Relaxed structures: Ta2GeTe

Biaxial strain was applied to Ta2GeTe in the (010) plane. Positive strain is tensile. Indices refer to the conventional cell of the ordered crystal (Imm2). On the tetragonal axes of the simpler crystal in which Ge and Te aren't told apart, (010) is of the type {100}. The atoms and the rest of the lattice relaxed, so that the only stress is the imposed one.

Ta2GeTe (Imm2), -3% biaxial strain in the (010) plane, relaxed in PBEsol (VASP):
{"group": "Imm2", "cell": {"a": 3.42, "b": 3.73, "c": 11.557}, "sites": [["Ge", "2a", 0, 0, 0.67], ["Ta", "2a", 0, 0, 0.2348], ["Ta", "2b", 0, 0.5, 0.5118], ["Te", "2b", 0, 0.5, 0.9182]]}

Ta2GeTe (Imm2), -1.5% biaxial strain in the (010) plane, relaxed in PBEsol (VASP):
{"group": "Imm2", "cell": {"a": 3.473, "b": 3.67, "c": 11.736}, "sites": [["Ge", "2b", 0, 0.5, 0.6698], ["Ta", "2a", 0, 0, 0.5121], ["Ta", "2b", 0, 0.5, 0.2356], ["Te", "2a", 0, 0, 0.9172]]}

Ta2GeTe (Imm2), +1.5% biaxial strain in the (010) plane, relaxed in PBEsol (VASP):
{"group": "Imm2", "cell": {"a": 3.56, "b": 3.579, "c": 12.094}, "sites": [["Ge", "2a", 0, 0, 0.8304], ["Ta", "2a", 0, 0, 0.2628], ["Ta", "2b", 0, 0.5, 0.4879], ["Te", "2b", 0, 0.5, 0.0842]]}

Ta2GeTe (Imm2), +3% biaxial strain in the (010) plane, relaxed in PBEsol (VASP):
{"group": "Imm2", "cell": {"a": 3.511, "b": 3.632, "c": 12.272}, "sites": [["Ge", "2a", 0, 0, 0.8305], ["Ta", "2a", 0, 0, 0.2619], ["Ta", "2b", 0, 0.5, 0.4881], ["Te", "2b", 0, 0.5, 0.0847]]}

Ta2GeTe (Imm2), +3% biaxial strain in the (010) plane, other dimensions held, relaxed in PBEsol (VASP):
{"group": "Imm2", "cell": {"a": 3.613, "b": 3.632, "c": 12.272}, "sites": [["Ge", "2b", 0, 0.5, 0.8307], ["Ta", "2a", 0, 0, 0.487], ["Ta", "2b", 0, 0.5, 0.2635], ["Te", "2a", 0, 0, 0.084]]}
